Relaxed structures from a DFT study of Ir on Zr's site in ZrO2 (P42/nmc)

They can include metastable forms and reference structures, such as a clean host or a free molecule. Learned potentials proposed many of the starting structures, and made any amorphous part.

A periodic cell (IrO40Zr19, charge +7, atomic moments summing to 1.8 μB), relaxed in r2SCAN:
60
Lattice="3.6008 7.2017 -5.2272 3.6008 7.2017 5.2272 7.2017 -3.6008 -5.2272" pbc="T T T"
O 10.023 2.848 -7.935
O 9.85 6.121 -7.876
O 7.992 4.45 -7.57
Zr 6.162 4.406 -6.484
Zr 9.725 4.463 -6.441
O 6.183 2.65 -5.293
O 9.947 2.695 -5.304
O 6.231 6.214 -5.339
O 9.936 6.185 -5.26
O 13.462 9.985 -5.334
O 8.077 0.92 -5.091
O 8.084 4.439 -5.003
O 11.824 8.013 -4.99
O 8.143 8.054 -4.931
Zr 4.435 6.248 -4.056
Zr 7.816 -0.842 -3.959
Zr 8.358 9.921 -3.978
Zr 8.064 2.632 -3.924
Zr 8.131 6.257 -3.938
Zr 11.771 9.872 -3.857
Zr 11.676 6.277 -3.795
Zr 4.589 2.715 -3.74
O 2.725 2.642 -2.848
O 6.375 2.632 -2.663
O 9.765 2.735 -2.673
O 9.894 6.46 -2.703
O 6.103 6.721 -2.658
O 9.939 9.812 -2.699
O 4.602 4.524 -2.468
O 8.117 0.703 -2.438
O 7.997 4.746 -2.384
O 11.841 8.155 -2.411
O 7.963 11.56 -2.43
O 4.537 0.806 -2.328
O 4.829 8.402 -2.269
O 7.955 8.213 -2.176
Zr 2.652 0.77 -1.344
Zr 2.829 4.65 -1.345
Zr 10.071 8.149 -1.304
Zr 6.215 11.868 -1.262
Zr 6.33 0.753 -1.211
Zr 6.33 4.309 -1.246
Zr 9.804 4.621 -1.233
Ir 6.406 7.978 -1.11
O 6.224 9.75 -0.781
O 2.797 2.723 -0.376
O 6.53 6.287 -0.335
O 6.395 2.582 -0.102
O 9.722 6.432 -0.058
O 0.837 0.956 0.249
O 4.688 4.561 0.187
O 7.902 11.617 0.192
O 8.034 4.49 0.264
O 4.798 8.004 0.258
O 7.661 8.148 0.393
O 2.701 2.781 1.098
Zr 4.348 6.272 1.447
Zr 8.034 6.229 1.466
O 6.189 6.267 2.459
O 4.394 8.104 2.863

A periodic cell (IrO96Zr47, charge +7, atomic moments summing to 1.8 μB), relaxed in r2SCAN:
144
Lattice="0 -7.2017 10.4544 7.2017 -10.8025 0 7.2017 10.8025 0" pbc="T T T"
O 8.081 -6.212 0.196
O 8.067 -2.671 0.235
O 11.753 -2.677 0.234
O 8.085 0.897 0.242
O 4.541 4.547 0.21
O 8.114 8.036 0.238
O 4.505 -6.315 0.281
O 4.495 -2.711 0.271
O 4.494 0.936 0.311
O 11.77 0.906 0.267
O 8.126 4.481 0.285
O 0.871 0.919 0.359
Zr 7.845 -7.992 1.232
Zr 11.725 -4.45 1.246
Zr 0.821 -0.989 1.212
O 2.715 2.786 1.21
Zr 4.503 -4.527 1.31
Zr 8.065 -4.438 1.291
Zr 4.557 -0.916 1.273
Zr 8.102 -0.895 1.308
Zr 11.731 -0.886 1.311
Zr 8.187 2.678 1.299
Zr 11.664 2.691 1.314
Zr 4.793 2.784 1.252
Zr 8.085 6.25 1.349
O 9.916 -0.947 2.32
O 6.239 -8.207 2.445
O 2.72 -4.504 2.447
O 9.926 -4.484 2.387
O 6.279 -4.415 2.398
O 6.295 -0.749 2.382
O 13.585 -0.691 2.403
O 6.425 2.627 2.44
O 9.917 2.727 2.425
O 6.256 6.241 2.399
O 2.525 -0.415 2.517
O 8.116 -6.375 2.823
O 0.927 -2.656 2.834
O 4.539 -6.305 2.91
O 8.072 -2.64 2.88
O 11.778 -2.61 2.869
O 4.389 -2.486 2.866
O 8.194 0.867 2.866
O 11.646 0.863 2.889
O 4.436 4.281 2.869
O 8.104 4.525 2.93
O 8.37 -9.545 2.997
O 4.398 1.006 3.012
Zr 2.724 -6.377 3.936
Zr 9.883 -6.032 3.925
Zr 9.922 -2.58 3.852
Zr 6.451 0.917 3.922
Zr 6.185 -9.91 3.951
Zr 6.322 -6.318 3.977
Zr 2.672 -2.942 3.97
Zr 6.263 -2.692 3.959
Zr 13.527 -2.705 3.972
Zr 9.914 0.912 3.971
Zr 6.295 4.491 3.969
Ir 2.816 0.805 4.076
O 9.906 -8.188 4.327
O 2.907 -0.934 4.831
O 6.458 -11.666 5.019
O 6.476 -8.146 5.03
O 6.353 -4.519 4.983
O 13.515 -4.5 5.001
O 9.861 -4.308 5.002
O 9.914 -0.875 5.027
O 6.04 -0.802 4.99
O 6.12 2.652 5.041
O 2.688 -4.651 5.083
O 9.909 2.673 5.073
O 4.594 -9.896 5.477
O 8.475 -9.939 5.466
O 4.602 -6.357 5.53
O 8.275 -6.298 5.476
O 11.543 -6.254 5.48
O 4.44 -2.788 5.489
O 1.031 -2.716 5.484
O 7.934 -2.599 5.493
O 11.808 -2.646 5.492
O 8.03 0.903 5.466
O 7.988 4.438 5.547
O 4.064 0.963 5.56
Zr 8.091 -4.438 6.537
Zr 8.027 -11.739 6.594
Zr 4.482 -8.115 6.612
Zr 8.026 -8.061 6.594
Zr 11.795 -7.984 6.627
Zr 4.487 -4.566 6.611
Zr 0.911 -4.547 6.611
Zr 11.701 -4.437 6.567
Zr 4.545 -0.979 6.583
Zr 8.132 -0.88 6.596
Zr 11.68 -0.895 6.582
Zr 8.125 2.685 6.614
O 9.904 -8.11 7.441
O 9.888 -11.727 7.54
O 6.268 -11.699 7.64
O 6.3 -4.509 7.621
O 9.897 -4.536 7.606
O 13.495 -4.517 7.621
O 6.337 -0.901 7.627
O 9.902 -0.893 7.644
O 2.703 -8.072 7.694
O 6.276 -8.094 7.655
O 2.71 -4.454 7.709
O 6.342 2.745 7.672
O 8.068 -13.46 8.07
O 4.48 -9.899 8.111
O 8.069 -9.899 8.056
O 8.082 -6.353 8.084
O 4.486 -6.305 8.149
O 11.715 -6.34 8.109
O 8.128 -2.717 8.099
O 11.681 -2.706 8.101
O 4.524 -2.627 8.079
O 4.54 0.902 8.051
O 8.123 0.915 8.101
O 0.932 -6.274 8.176
Zr 6.282 -13.455 9.15
Zr 9.91 -9.847 9.072
Zr 9.887 -6.287 9.116
Zr 6.319 -2.669 9.138
Zr 2.682 -2.547 9.075
Zr 2.701 -9.962 9.204
Zr 6.285 -9.897 9.175
Zr 2.717 -6.409 9.206
Zr 6.311 -6.304 9.172
Zr 13.506 -6.301 9.188
Zr 9.902 -2.719 9.184
Zr 6.311 0.871 9.153
O 9.931 -8.091 10.135
O 6.304 -15.26 10.233
O 6.265 -11.686 10.239
O 9.918 -11.622 10.177
O 13.567 -8.13 10.243
O 2.675 -4.454 10.192
O 6.324 -4.481 10.233
O 9.921 -4.531 10.245
O 6.331 -0.904 10.234
O 2.694 -8.144 10.344
O 6.224 -8.099 10.253
O 9.921 -0.934 10.261

A periodic cell (IrO40Zr19, charge +7, atomic moments summing to 1.7 μB), relaxed in r2SCAN:
60
Lattice="3.6008 7.2017 -5.2272 3.6008 7.2017 5.2272 7.2017 -3.6008 -5.2272" pbc="T T T"
O 9.969 2.807 -8.018
O 9.927 6.133 -7.958
O 7.989 4.444 -7.684
Zr 6.149 4.447 -6.57
Zr 9.702 4.405 -6.551
O 6.237 6.246 -5.429
O 13.432 10.036 -5.393
O 6.123 2.611 -5.342
O 10.087 2.753 -5.348
O 10.03 6.095 -5.305
O 8.179 0.956 -5.104
O 8.037 4.391 -5.13
O 8.178 8.001 -4.964
O 11.8 8.048 -5.042
Zr 4.415 6.278 -4.066
Zr 8.058 -0.821 -3.984
Zr 8.192 6.159 -4.039
Zr 8.165 9.89 -4.023
Zr 8.089 2.677 -3.907
Zr 11.698 9.904 -3.928
Zr 4.576 2.763 -3.821
Zr 11.708 6.37 -3.781
O 6.324 6.82 -2.981
O 6.295 9.456 -2.993
O 2.767 2.736 -2.838
O 9.873 9.812 -2.784
O 6.356 2.632 -2.729
O 9.824 2.743 -2.734
O 9.869 6.475 -2.737
O 8.126 0.775 -2.475
O 4.65 4.567 -2.531
O 8.057 4.613 -2.504
O 11.845 8.151 -2.453
O 7.956 11.617 -2.503
O 4.551 0.817 -2.393
O 4.565 8.188 -2.007
O 8.049 8.262 -1.992
Ir 6.305 8.24 -1.374
Zr 6.347 0.73 -1.251
Zr 2.699 0.898 -1.307
Zr 6.366 4.254 -1.306
Zr 2.871 4.539 -1.333
Zr 9.845 4.674 -1.264
Zr 10.131 8.158 -1.318
Zr 6.222 11.917 -1.303
O 6.326 6.403 -0.956
O 6.27 9.895 -0.555
O 6.365 2.556 -0.159
O 2.812 2.744 -0.238
O 9.783 6.471 -0.084
O 4.707 4.527 0.145
O 7.933 11.683 0.13
O 0.843 0.971 0.243
O 7.959 4.573 0.17
O 5.181 8.036 0.374
O 7.422 8.055 0.375
Zr 4.4 6.199 1.435
Zr 8.129 6.209 1.467
O 6.234 6.228 2.39
O 4.438 8.172 2.827

A periodic cell (IrO96Zr47, charge +6, atomic moments summing to 0.9 μB), relaxed in r2SCAN:
144
Lattice="0 -7.2017 10.4544 7.2017 -10.8025 0 7.2017 10.8025 0" pbc="T T T"
O 8.093 -2.689 0.127
O 4.527 -6.343 0.214
O 8.117 -6.25 0.17
O 4.505 -2.75 0.197
O 11.719 -2.689 0.176
O 8.066 0.883 0.205
O 11.757 0.896 0.193
O 4.494 4.521 0.181
O 8.095 4.464 0.21
O 8.111 8.041 0.183
O 4.482 0.893 0.276
O 0.946 0.893 0.392
Zr 8.082 -8.012 1.213
Zr 8.089 -4.464 1.225
Zr 11.73 -4.489 1.241
Zr 0.89 -0.99 1.23
Zr 4.512 -0.963 1.221
Zr 8.088 -0.904 1.24
Zr 4.516 2.749 1.212
Zr 4.519 -4.566 1.278
Zr 11.724 -0.891 1.262
Zr 8.097 2.665 1.26
Zr 11.715 2.672 1.273
Zr 8.097 6.242 1.254
O 6.336 -8.25 2.34
O 6.316 -4.516 2.334
O 9.902 -4.499 2.316
O 9.899 -0.939 2.283
O 6.261 -0.783 2.347
O 13.543 -0.756 2.34
O 2.726 -0.603 2.346
O 2.705 2.429 2.349
O 6.271 2.588 2.343
O 9.902 2.718 2.318
O 6.315 6.313 2.329
O 2.697 -4.517 2.358
O 4.544 -6.351 2.838
O 8.135 -6.367 2.779
O 4.469 -2.654 2.787
O 8.066 -2.659 2.779
O 11.754 -2.651 2.807
O 0.944 -2.628 2.786
O 8.145 0.89 2.822
O 11.63 0.885 2.798
O 4.476 4.448 2.779
O 8.07 4.452 2.837
O 4.461 0.944 2.986
O 8.232 -9.911 3.39
Zr 9.911 -2.615 3.816
Ir 2.798 0.904 3.83
Zr 6.146 -9.913 3.894
Zr 2.702 -6.403 3.856
Zr 6.332 -6.292 3.899
Zr 9.906 -6.129 3.854
Zr 2.707 -2.892 3.878
Zr 6.289 -2.683 3.861
Zr 13.529 -2.732 3.888
Zr 6.431 0.89 3.943
Zr 9.888 0.899 3.884
Zr 6.281 4.457 3.873
O 2.468 -0.672 4.847
O 9.697 -8.332 4.851
O 6.594 -8.157 4.949
O 2.802 -4.644 4.935
O 13.432 -4.569 4.919
O 6.233 -4.45 4.923
O 9.994 -4.377 4.899
O 9.935 -0.875 4.946
O 6.567 -11.671 4.954
O 6.23 -0.901 4.979
O 6.217 2.683 4.984
O 9.937 2.657 4.977
O 4.623 -9.904 5.42
O 11.503 -6.367 5.421
O 8.201 -6.157 5.384
O 1.001 -2.869 5.383
O 8.088 -2.657 5.393
O 4.299 -2.648 5.424
O 11.848 -2.636 5.437
O 4.306 0.886 5.374
O 8.061 0.899 5.428
O 4.66 -6.39 5.472
O 8.09 4.44 5.455
Zr 11.755 -8.081 6.549
Zr 4.498 -4.532 6.495
Zr 11.71 -4.488 6.468
Zr 8.101 -4.385 6.512
Zr 4.551 -0.936 6.545
Zr 8.119 -0.907 6.514
Zr 11.702 -0.91 6.538
Zr 8.056 -12.007 6.561
O 8.058 -9.906 6.63
Zr 4.48 -8.115 6.564
Zr 8.048 -7.81 6.578
Zr 0.91 -4.626 6.553
Zr 8.126 2.684 6.55
O 9.903 -11.742 7.503
O 9.905 -8.071 7.504
O 6.312 -4.494 7.543
O 9.902 -4.53 7.526
O 13.504 -4.529 7.545
O 6.282 -11.747 7.612
O 2.708 -8.099 7.594
O 6.271 -8.052 7.616
O 2.702 -4.478 7.559
O 6.329 -0.907 7.573
O 9.912 -0.908 7.554
O 6.328 2.705 7.586
O 8.086 -13.531 8.039
O 4.477 -9.917 8.046
O 11.734 -6.326 8.041
O 4.531 -2.689 8.03
O 8.12 -2.701 8.036
O 11.686 -2.741 8.045
O 4.55 0.897 7.997
O 8.119 0.889 8.037
O 8.097 -9.898 8.101
O 0.924 -6.304 8.133
O 4.47 -6.26 8.097
O 8.085 -6.287 8.063
Zr 6.268 -13.512 9.114
Zr 2.681 -9.957 9.124
Zr 10.031 -9.888 9.128
Zr 6.265 -6.306 9.143
Zr 9.932 -6.301 9.085
Zr 13.498 -6.309 9.144
Zr 2.731 -2.691 9.083
Zr 6.313 -2.713 9.103
Zr 9.908 -2.739 9.12
Zr 6.346 0.877 9.118
Zr 6.187 -9.929 9.17
Zr 2.712 -6.309 9.203
O 9.94 -11.678 10.135
O 9.935 -8.093 10.138
O 6.372 -15.301 10.176
O 6.276 -11.717 10.199
O 2.703 -8.162 10.21
O 6.237 -8.124 10.2
O 13.57 -8.129 10.187
O 2.698 -4.464 10.196
O 6.26 -4.496 10.178
O 9.91 -4.533 10.167
O 6.301 -0.916 10.176
O 9.918 -0.948 10.182

A periodic cell (IrO96Zr47, charge +6, atomic moments summing to 0.9 μB), relaxed in r2SCAN:
144
Lattice="0 -7.2017 10.4544 7.2017 -10.8025 0 7.2017 10.8025 0" pbc="T T T"
O 4.531 -2.767 0.22
O 8.077 -2.714 0.191
O 11.677 -2.69 0.242
O 4.48 4.543 0.228
O 8.069 8.071 0.203
O 4.474 -6.332 0.272
O 8.117 -6.308 0.263
O 0.871 0.901 0.323
O 4.53 0.908 0.306
O 8.038 0.879 0.28
O 11.704 0.894 0.254
O 8.091 4.48 0.27
Zr 4.759 -0.961 1.246
O 2.688 -0.947 1.172
Zr 4.502 2.783 1.238
Zr 8.133 -8.071 1.335
Zr 4.487 -4.567 1.322
Zr 8.065 -4.504 1.297
Zr 11.734 -4.474 1.35
Zr 0.61 -0.951 1.274
Zr 8.134 -0.929 1.268
Zr 11.622 -0.89 1.301
Zr 8.061 2.661 1.345
Zr 11.709 2.675 1.343
Zr 8.102 6.265 1.269
O 6.344 -8.264 2.388
O 9.878 -4.562 2.371
O 2.672 -4.507 2.425
O 6.258 -4.456 2.384
O 9.871 -0.899 2.383
O 6.391 -0.828 2.431
O 6.165 2.51 2.429
O 9.887 2.742 2.372
O 6.377 6.453 2.379
O 10.015 -8.188 2.49
O 13.376 -0.831 2.457
O 8.087 -2.72 2.843
O 4.55 4.577 2.83
O 4.535 -6.356 2.895
O 8.085 -6.349 2.857
O 11.685 -2.722 2.877
O 4.42 -2.521 2.852
O 0.994 -2.443 2.863
O 11.626 0.937 2.874
O 8.116 0.971 2.909
O 8.029 4.423 2.879
O 8.3 -10.056 3.022
O 4.261 0.455 3
Zr 6.177 -9.905 3.924
Zr 2.676 -6.418 3.907
Zr 9.91 -6.172 3.879
Zr 6.281 -2.686 3.911
Zr 13.516 -2.712 3.935
Zr 9.878 -2.649 3.895
Zr 9.864 0.89 3.946
Zr 6.309 -6.313 3.977
Zr 2.701 -2.905 3.964
Zr 6.343 0.909 3.991
Ir 2.754 0.968 3.959
Zr 6.282 4.456 3.959
O 9.444 -8.322 4.878
O 2.543 -0.703 4.86
O 6.59 -11.642 5.01
O 6.584 -8.175 5
O 2.808 -4.655 4.999
O 13.423 -4.581 4.989
O 6.208 -4.461 4.981
O 9.997 -4.391 4.973
O 6.177 -0.897 5.014
O 9.924 -0.894 5.014
O 9.913 2.647 5.052
O 6.281 2.709 5.063
O 8.186 -6.156 5.45
O 0.979 -2.883 5.426
O 8.049 -2.664 5.446
O 4.358 1.013 5.413
O 4.622 -9.911 5.471
O 4.644 -6.406 5.532
O 11.476 -6.409 5.461
O 4.304 -2.665 5.492
O 11.886 -2.635 5.496
O 8.024 0.877 5.478
O 8.12 4.445 5.497
Zr 4.508 -4.527 6.538
Zr 11.695 -4.495 6.512
Zr 4.501 -0.88 6.527
Zr 8.055 -12.013 6.598
Zr 4.478 -8.131 6.617
Zr 11.775 -8.077 6.649
Zr 8.038 -7.814 6.646
Zr 0.887 -4.632 6.593
Zr 8.097 -4.394 6.566
Zr 8.086 -0.909 6.56
Zr 11.709 -0.904 6.57
Zr 8.125 2.671 6.586
O 8.085 -9.913 6.696
O 9.897 -11.751 7.57
O 9.905 -8.06 7.576
O 2.687 -4.516 7.626
O 6.315 -4.505 7.604
O 9.89 -4.523 7.594
O 13.5 -4.535 7.607
O 6.279 -0.893 7.602
O 9.904 -0.896 7.607
O 6.287 -11.741 7.66
O 2.705 -8.118 7.69
O 6.257 -8.065 7.674
O 6.341 2.694 7.668
O 8.082 -13.533 8.092
O 4.477 -9.944 8.083
O 0.909 -6.302 8.134
O 8.083 -6.284 8.124
O 11.73 -6.299 8.098
O 4.478 -6.243 8.134
O 11.675 -2.753 8.098
O 4.511 -2.723 8.081
O 8.104 -2.681 8.086
O 4.525 0.902 8.061
O 8.104 0.857 8.071
O 8.1 -9.901 8.164
Zr 2.674 -10.053 9.113
Zr 9.931 -6.295 9.136
Zr 6.292 -2.701 9.14
Zr 2.727 -2.648 9.145
Zr 6.259 -13.537 9.169
Zr 6.19 -9.981 9.21
Zr 10.018 -9.901 9.188
Zr 6.269 -6.274 9.196
Zr 13.511 -6.273 9.197
Zr 2.704 -6.171 9.157
Zr 9.894 -2.78 9.178
Zr 6.332 0.855 9.154
O 6.303 -15.297 10.245
O 6.286 -11.757 10.249
O 9.907 -11.68 10.203
O 2.711 -8.121 10.156
O 6.284 -8.139 10.236
O 9.898 -8.101 10.216
O 6.283 -4.468 10.239
O 9.868 -4.542 10.23
O 9.894 -0.952 10.236
O 6.28 -0.916 10.223
O 13.476 -8.125 10.257
O 2.706 -4.461 10.27

A periodic cell (IrO40Zr19, charge +6, atomic moments summing to 2.7 μB), relaxed in r2SCAN:
60
Lattice="3.6008 7.2017 -5.2272 3.6008 7.2017 5.2272 7.2017 -3.6008 -5.2272" pbc="T T T"
O 9.859 2.796 -7.99
O 9.915 6.125 -7.975
O 7.981 4.428 -7.665
Zr 6.26 4.332 -6.57
Zr 9.781 4.454 -6.589
O 6.162 6.242 -5.599
O 10.154 2.752 -5.375
O 13.401 9.974 -5.396
O 6.324 2.715 -5.318
O 10.103 6.198 -5.321
O 8.203 4.448 -5.105
O 8.132 7.989 -5.071
O 8.16 0.926 -5.026
O 11.766 8.172 -5.03
O 6.32 6.14 -4.13
Zr 4.244 6.271 -4.016
Zr 8.098 9.818 -3.991
Zr 8.138 -0.89 -3.903
Zr 8.167 2.71 -3.902
Zr 8.443 6.187 -3.944
Zr 11.63 9.96 -3.897
Zr 4.668 2.758 -3.81
Zr 11.792 6.585 -3.756
O 2.83 2.728 -2.754
O 9.876 2.6 -2.732
O 6.419 2.757 -2.715
O 9.777 9.705 -2.736
O 6.432 9.763 -2.673
O 10.024 6.429 -2.641
O 4.656 0.912 -2.459
O 8.101 0.766 -2.432
O 4.627 4.671 -2.438
O 8.1 4.661 -2.421
O 7.843 7.6 -2.37
O 11.805 8.205 -2.359
O 8.113 11.664 -2.448
O 4.743 7.893 -2.221
Zr 2.911 0.988 -1.34
Zr 6.342 4.378 -1.25
Zr 2.828 4.569 -1.265
Ir 6.395 8.19 -1.294
Zr 6.26 11.74 -1.322
Zr 6.421 0.788 -1.249
Zr 9.997 8.11 -1.216
Zr 9.786 4.625 -1.138
O 6.143 6.525 -0.361
O 5.722 9.615 -0.272
O 6.337 2.625 -0.152
O 2.748 2.708 -0.142
O 9.838 6.404 -0.053
O 7.959 8.276 0.101
O 4.624 4.4 0.171
O 7.979 4.602 0.218
O 7.822 11.565 0.174
O 0.795 0.94 0.3
Zr 4.498 6.056 1.407
Zr 8.108 6.399 1.354
O 4.379 8.122 1.605
O 6.324 6.387 2.403
O 4.493 8.112 3.082

A periodic cell (IrO40Zr19, charge +5), relaxed in r2SCAN:
60
Lattice="3.6008 7.2017 -5.2272 3.6008 7.2017 5.2272 7.2017 -3.6008 -5.2272" pbc="T T T"
O 9.958 2.827 -8.15
O 8.004 4.418 -7.726
Zr 6.249 4.409 -6.617
Zr 9.753 4.427 -6.631
O 6.281 2.685 -5.46
O 10.147 2.711 -5.498
O 6.274 6.152 -5.503
O 13.46 9.965 -5.503
O 10.103 6.17 -5.445
O 8.17 0.913 -5.113
O 8.179 4.414 -5.132
O 11.821 8.125 -5.118
O 8.122 7.974 -5.042
Zr 4.487 6.192 -4.071
Zr 8.133 -0.892 -4.031
Zr 8.144 6.153 -4.011
Zr 8.143 9.821 -4.048
Zr 11.698 9.958 -4.011
Zr 4.55 2.629 -3.931
Zr 8.131 2.658 -3.944
Zr 11.709 6.544 -3.86
O 6.336 -1.097 -2.857
O 2.754 2.674 -2.891
O 6.337 2.727 -2.871
O 6.365 6.41 -2.893
O 6.337 9.745 -2.872
O 9.876 9.726 -2.898
O 9.89 2.537 -2.845
O 9.841 6.49 -2.816
O 8.077 0.786 -2.513
O 4.552 4.539 -2.546
O 8.139 4.489 -2.509
O 11.81 8.161 -2.462
O 8.106 11.595 -2.535
O 4.606 0.84 -2.428
O 8.027 8.146 -2.294
O 4.656 8.08 -2.124
Ir 6.368 8.083 -1.49
Zr 6.302 4.425 -1.421
Zr 2.817 4.482 -1.384
Zr 6.263 11.71 -1.404
Zr 2.827 0.825 -1.283
Zr 6.397 0.779 -1.313
Zr 10.034 8.109 -1.297
Zr 9.764 4.558 -1.25
O 5.981 6.55 -0.403
O 6.019 9.604 -0.375
O 6.376 2.614 -0.299
O 2.773 2.689 -0.282
O 9.944 6.318 -0.19
O 4.649 4.386 0.066
O 7.96 4.624 0.111
O 8.006 8.06 0.132
O 7.886 11.567 0.093
O 0.988 0.869 0.253
Zr 4.491 6.016 1.304
Zr 8.145 6.341 1.339
O 4.328 8.09 1.514
O 6.296 6.322 2.326
O 4.456 8.135 2.989

A periodic cell (IrO40Zr19, atomic moments summing to 1 μB), relaxed in r2SCAN:
60
Lattice="3.6008 7.2017 -5.2272 3.6008 7.2017 5.2272 7.2017 -3.6008 -5.2272" pbc="T T T"
O 9.929 2.774 -8.094
O 8.097 4.491 -7.565
Zr 9.989 4.49 -6.571
Zr 6.327 4.505 -6.502
O 6.244 2.688 -5.483
O 9.962 2.718 -5.482
O 6.304 6.333 -5.541
O 9.965 6.257 -5.466
O 13.49 9.921 -5.485
O 8.111 0.921 -4.97
O 4.486 4.534 -4.979
O 8.095 4.483 -4.969
O 8.136 8.076 -4.922
O 11.71 8.111 -4.939
Zr 8.153 -0.861 -3.913
Zr 8.102 2.703 -3.897
Zr 4.49 2.77 -3.928
Zr 4.515 6.325 -3.924
Zr 8.05 6.268 -3.91
Zr 11.658 6.337 -3.897
Zr 8.083 9.886 -3.928
Zr 11.702 9.905 -3.908
O 6.283 5.968 -3.007
O 6.317 10.221 -3.004
O 6.355 -1.019 -2.861
O 2.678 2.618 -2.937
O 9.914 2.631 -2.895
O 6.285 2.757 -2.894
O 9.851 6.404 -2.859
O 9.872 9.815 -2.869
O 4.418 4.419 -2.353
O 8.185 11.776 -2.353
O 4.56 0.865 -2.335
O 8.039 0.946 -2.335
O 8.164 4.444 -2.334
O 4.709 8.081 -2.266
O 7.894 8.098 -2.266
O 11.708 8.099 -2.339
Zr 2.701 0.901 -1.391
Zr 6.282 4.459 -1.381
Zr 6.321 11.745 -1.382
Zr 2.675 4.506 -1.272
Zr 9.816 8.115 -1.344
Zr 6.309 0.882 -1.243
Zr 9.896 4.522 -1.24
Ir 6.3 8.098 -0.973
O 2.701 2.671 -0.318
O 6.317 2.682 -0.257
O 6.29 6.23 -0.339
O 6.314 9.97 -0.345
O 9.845 6.349 -0.237
O 4.512 4.47 0.248
O 0.866 0.928 0.305
O 8.098 4.493 0.288
O 4.631 8.101 0.288
O 7.971 8.103 0.287
Zr 4.51 6.237 1.305
Zr 8.149 6.269 1.333
O 6.325 6.368 2.295
O 4.443 8.115 2.893

A periodic cell (IrO40Zr19, charge +7, net moment 2 μB), relaxed in HSE06:
60
Lattice="3.6008 7.2017 -5.2272 3.6008 7.2017 5.2272 7.2017 -3.6008 -5.2272" pbc="T T T"
O 9.87 2.811 -8.006
O 9.942 6.102 -7.951
O 7.967 4.423 -7.672
Zr 6.237 4.326 -6.592
Zr 9.737 4.434 -6.584
O 6.169 6.237 -5.584
O 10.168 2.746 -5.393
O 13.384 9.985 -5.41
O 6.322 2.733 -5.321
O 10.107 6.178 -5.309
O 8.211 4.442 -5.107
O 8.163 0.946 -5.028
O 8.128 7.986 -5.023
O 11.81 8.123 -5.025
O 6.316 6.135 -4.156
Zr 4.232 6.232 -4.054
Zr 8.437 6.167 -3.972
Zr 8.088 9.836 -3.991
Zr 8.152 -0.869 -3.931
Zr 8.152 2.708 -3.891
Zr 11.628 9.954 -3.905
Zr 4.653 2.734 -3.827
Zr 11.762 6.591 -3.714
O 2.826 2.714 -2.782
O 9.872 2.602 -2.745
O 6.41 2.751 -2.725
O 9.776 9.708 -2.733
O 6.4 9.766 -2.706
O 9.966 6.503 -2.646
O 4.63 4.66 -2.45
O 8.105 11.67 -2.47
O 8.09 0.784 -2.434
O 4.666 0.894 -2.415
O 8.099 4.676 -2.419
O 11.819 8.201 -2.355
O 7.787 7.727 -2.284
O 4.795 7.863 -2.171
Zr 6.258 11.78 -1.36
Zr 2.911 0.988 -1.34
Zr 6.342 4.31 -1.272
Zr 2.856 4.571 -1.283
Ir 6.361 8.156 -1.284
Zr 6.431 0.762 -1.236
Zr 10.043 8.134 -1.179
Zr 9.771 4.645 -1.112
O 6.101 6.576 -0.396
O 5.857 9.563 -0.306
O 6.368 2.591 -0.151
O 2.759 2.719 -0.168
O 9.863 6.41 -0.04
O 7.969 8.236 0.149
O 7.81 11.554 0.149
O 4.656 4.404 0.16
O 7.961 4.62 0.21
O 0.789 0.934 0.343
Zr 4.483 6.058 1.403
Zr 8.148 6.385 1.401
O 4.35 8.132 1.638
O 6.317 6.402 2.37
O 4.477 8.158 3.071

A periodic cell (IrO40Zr19, charge +6, net moment 1 μB), relaxed in HSE06:
60
Lattice="3.6008 7.2017 -5.2272 3.6008 7.2017 5.2272 7.2017 -3.6008 -5.2272" pbc="T T T"
O 9.863 2.796 -8.013
O 9.901 6.12 -7.981
O 7.974 4.385 -7.652
Zr 6.259 4.334 -6.592
Zr 9.766 4.441 -6.605
O 6.181 6.234 -5.566
O 10.16 2.737 -5.399
O 13.397 9.976 -5.412
O 6.341 2.739 -5.332
O 10.102 6.191 -5.326
O 8.232 4.444 -5.091
O 8.153 0.92 -5.002
O 8.127 7.988 -5.025
O 11.8 8.137 -5.016
O 6.317 6.139 -4.142
Zr 4.233 6.25 -4.038
Zr 8.44 6.171 -3.963
Zr 8.078 9.829 -3.982
Zr 8.138 -0.923 -3.871
Zr 8.16 2.691 -3.906
Zr 11.621 9.952 -3.9
Zr 4.667 2.742 -3.822
Zr 11.775 6.589 -3.731
O 9.876 2.585 -2.756
O 2.827 2.719 -2.783
O 6.417 2.765 -2.733
O 9.983 6.49 -2.663
O 9.771 9.698 -2.743
O 6.402 9.813 -2.721
O 8.123 11.68 -2.454
O 8.083 0.776 -2.408
O 4.65 0.91 -2.416
O 4.626 4.669 -2.431
O 8.099 4.688 -2.402
O 7.792 7.7 -2.293
O 11.813 8.189 -2.343
O 4.743 7.947 -2.238
Zr 6.265 11.752 -1.353
Zr 2.904 0.988 -1.333
Zr 6.339 4.351 -1.253
Zr 2.839 4.56 -1.274
Ir 6.364 8.173 -1.294
Zr 6.416 0.776 -1.242
Zr 10.016 8.12 -1.179
Zr 9.776 4.628 -1.118
O 6.165 6.544 -0.33
O 5.826 9.574 -0.301
O 6.361 2.606 -0.162
O 2.761 2.706 -0.175
O 9.84 6.39 -0.071
O 4.64 4.394 0.174
O 7.973 4.6 0.229
O 8.018 8.257 0.16
O 7.812 11.56 0.169
O 0.792 0.931 0.301
Zr 8.089 6.433 1.328
Zr 4.501 6.055 1.393
O 4.366 8.126 1.619
O 6.323 6.384 2.405
O 4.478 8.148 3.048
